Relaxed structures: W7Mo

In W7Mo, every Mo atom was replaced by Ti or Ta. Each began in the structure of W7Mo, and the atoms and the lattice relaxed within its symmetry.

W7Ti (P-4m2), relaxed in PBEsol (our DFT code):
{"group": "P-4m2", "cell": {"a": 5.042, "c": 4.996}, "sites": [["Ti", "1c", 0.5, 0.5, 0.5], ["W", "1b", 0.5, 0.5, 0], ["W", "2g", 0, 0.5, 0.247], ["W", "4j", 0, 0.2503, 0.7465]]}

W7Ti (P-4m2), relaxed in PBE (VASP):
{"group": "P-4m2", "cell": {"a": 5.093, "c": 5.048}, "sites": [["Ti", "1c", 0.5, 0.5, 0.5], ["W", "1b", 0.5, 0.5, 0], ["W", "2g", 0, 0.5, 0.2472], ["W", "4j", 0, 0.2504, 0.7465]]}
